Pb2HgS3 (P3m1)

Pb2HgS3 was derived from Cd2HgS3 (P3m1; itself made from CdS by substitution) by replacing Cd by Pb.

How was it computed?
PBEsol: plane-wave DFT (GPAW), gave the structure
HSE06@PBE: hybrid DFT (GPAW), at the PBEsol geometry
MACE-MPA-0: machine-learned potential, relaxed for itself

Computing times, on virtual CPUs of a shared server
Method | k-points | One run
PBEsol (GPAW) | 7×7×1 | 3.7 min on 4 CPUs
HSE06@PBE (GPAW) | 4×4×1 | 3.3 min on 4 CPUs
MACE-MPA-0 | n/a | under 1 s on 1 CPU
One run is the wall time to compute the 12-atom cell from scratch, at fixed geometry with those k-points, plus any analysis of its bands, orbitals and charges, which differs between methods.

A machine-learned potential finds that this structure, once disturbed, distorts and gains at least 96 meV per atom. The HSE06@PBE k-mesh misses a band edge, which was reached by a step of 0.10 eV along the PBEsol bands. Spin-orbit coupling is left out of the properties listed below, though the crystal holds Hg and Pb. The formation energy's elemental references include the S8 molecule.

Where are the atoms?
The crystal is trigonal, P3m1 (No. 156), with a = 4.172 Å, c = 24.450 Å. Its sites are S 1a (0, 0, 0.1510), 1b (1/3, 2/3, 0.2903), 1c (2/3, 1/3, 0.4286), 1a (0, 0, 0.6081), 1b (1/3, 2/3, 0.7884), 1c (2/3, 1/3, 0.9686); Pb 1a (0, 0, 0.0241), 1a (0, 0, 0.4826), 1b (1/3, 2/3, 0.6634), 1c (2/3, 1/3, 0.8437); Hg 1b (1/3, 2/3, 0.1818), 1c (2/3, 1/3, 0.3193).

What is known of its stability?
At 0 K, MACE-MPA-0 finds a vibration that is very soft or unstable.

What does the calculation predict?
Property | Method and value
Band gap (eV) | PBEsol gives 0.38, HSE06@PBE gives 1.01
Formation energy (eV/atom) | PBEsol gives −0.279, MACE-MPA-0 gives −0.282
Volume per atom (Å³) | PBEsol gives 30.71, MACE-MPA-0 gives 32.99

In PBEsol the gap is indirect; the valence edge is mainly S p and Pb s; the conduction edge is mainly Hg s, S s and S p.